Ag5PO4F2 (Amm2)

The starting structure is a calculated one, made by putting other elements into a structure from the Materials Project or the Crystallography Open Database and relaxing it with the learned potential PET-OMat.

VASP relaxed the cell in HSE06, with PBE PAW potentials (O, F, P, Ag), a 520 eV cutoff, Gaussian smearing of 0.02 eV, 25% exact exchange screened at 0.2 1/Å, and energies, forces and stresses corrected to twice the k-points along each axis by r2SCAN's change. A copy was also relaxed with r2SCAN (VASP) and the machine-learned potential SevenNet-l3i5+D3(BJ).

Computing times, on virtual CPUs of a shared Intel Xeon server
Method | k-points | One run
HSE06 (VASP) | 2×3×3 | 4 min on 16 CPUs
r2SCAN (VASP) | 4×6×6 | 4.9 min on 4 CPUs
B3LYP (VASP) | 2×3×3 | 2.4 min on 16 CPUs
SevenNet-l3i5+D3(BJ) | n/a | under 1 s on 1 CPU
One run is the wall time to compute the 12-atom cell from scratch, at fixed geometry with those k-points, plus any analysis of its bands, orbitals and charges, which differs between methods. Semilocal runs correct the energies, forces and stresses of HSE06 (VASP) for a coarse k-mesh, and a single run's time leaves them out.

A machine-learned potential finds that this structure, once disturbed, distorts and gains at least 8 meV per atom. The formation energy's elemental references include orthorhombic P. The HSE06 k-mesh is coarse, which can put its gap about 0.1 eV off.

The crystal is orthorhombic (Amm2). Its primitive cell in extended XYZ format, in Å:
12
Lattice="6.8101 0 0 0 4.5921 2.7911 0 -4.5921 2.7911" pbc="T T T"
O 2.161 0 4.963
O 4.649 0 4.963
O 3.405 -1.264 1.18
O 3.405 1.264 1.18
F 0 -1.763 1.778
F 0 1.763 1.778
P 3.405 0 0.301
Ag 0 0 0.062
Ag 1.835 -1.557 3.189
Ag 4.975 1.557 3.189
Ag 4.975 -1.557 3.189
Ag 1.835 1.557 3.189

P has 4 O at 1.54 to 1.55 Å.

Property | HSE06 | r2SCAN | SevenNet-l3i5+D3(BJ)
Band gap (eV) | 1.57 | 0.36 | n/a
Formation energy (eV/atom) | −1.155 | −1.216 | −1.035
Volume per atom (Å³) | 14.55 | 13.83 | 13.97
Harmonic-mean electron mass (m_e) | n/a | 0.448 | n/a

In HSE06 the conduction edge is mainly Ag s.

At 0 K, SevenNet-l3i5+D3(BJ) finds almost no stiffness against one strain.